Relaxed structures: Hf2Co3NiSi4

In Hf2Co3NiSi4, one Hf atom in 8 was replaced by Mo or Ta. All runs used one cell of 40 atoms, in which the atoms and the lattice relaxed.

Mo substituting for Hf in Hf2Co3NiSi4 (P-4m2), 1 in 8, spin-polarized, relaxed in PBEsol:
40
Lattice="0 7.3358 0 -7.3392 0 0 3.6696 3.6679 9.609" pbc="T T T"
Co -1.835 1.852 0.01
Co -3.656 3.668 0.025
Co -0.014 3.668 0.025
Co -1.835 5.484 0.01
Si -5.504 3.668 1.232
Si -5.504 7.336 1.207
Si -1.835 7.336 1.223
Si -1.835 3.668 1.273
Hf -3.668 1.832 2.373
Hf -0.002 1.832 2.373
Hf -3.668 5.504 2.373
Hf -0.002 5.504 2.373
Si -5.504 3.668 3.546
Si -5.504 7.336 3.507
Si -1.835 7.336 3.544
Si -1.835 3.668 3.574
Co -3.675 3.668 4.835
Co 0.006 3.668 4.835
Ni -5.504 5.511 4.782
Ni -1.835 5.505 4.832
Co -3.682 7.336 4.783
Co 0.013 7.336 4.783
Ni -5.504 9.16 4.782
Ni -1.835 9.166 4.832
Si -3.702 5.536 6.071
Si 0.033 5.536 6.071
Si -3.702 9.136 6.071
Si 0.033 9.136 6.071
Hf -1.835 3.668 7.232
Hf 1.835 3.668 7.241
Hf -1.835 7.336 7.233
Mo 1.835 7.336 7.241
Si -3.693 5.531 8.37
Si 0.023 5.531 8.37
Si -3.693 9.141 8.37
Si 0.023 9.141 8.37
Co -3.673 3.668 9.582
Co 0.003 3.668 9.582
Co -1.835 5.506 9.586
Co -1.835 9.166 9.586

Ta substituting for Hf in Hf2Co3NiSi4 (P-4m2), 1 in 8, spin-polarized, relaxed in PBEsol:
40
Lattice="0 7.3542 0 -7.3557 0 0 3.6779 3.6771 9.5889" pbc="T T T"
Co -1.839 1.852 0.003
Co -3.667 3.677 0.009
Co -0.011 3.677 0.009
Co -1.839 5.502 0.003
Si -5.517 3.677 1.229
Si -5.517 7.354 1.214
Si -1.839 7.354 1.226
Si -1.839 3.677 1.255
Hf -3.677 1.838 2.367
Hf -0.001 1.838 2.367
Hf -3.677 5.516 2.367
Hf -0.001 5.516 2.367
Si -5.517 3.677 3.539
Si -5.517 7.354 3.514
Si -1.839 7.354 3.539
Si -1.839 3.677 3.557
Co -3.682 3.677 4.812
Co 0.004 3.677 4.812
Ni -5.517 5.525 4.786
Ni -1.839 5.519 4.811
Co -3.689 7.354 4.786
Co 0.011 7.354 4.786
Ni -5.517 9.184 4.786
Ni -1.839 9.189 4.811
Si -3.696 5.535 6.056
Si 0.018 5.535 6.056
Si -3.696 9.174 6.056
Si 0.018 9.174 6.056
Hf -1.839 3.677 7.217
Hf 1.839 3.677 7.222
Hf -1.839 7.354 7.22
Ta 1.839 7.354 7.229
Si -3.691 5.531 8.353
Si 0.013 5.531 8.353
Si -3.691 9.177 8.353
Si 0.013 9.177 8.353
Co -3.681 3.677 9.574
Co 0.003 3.677 9.574
Co -1.839 5.519 9.575
Co -1.839 9.189 9.575
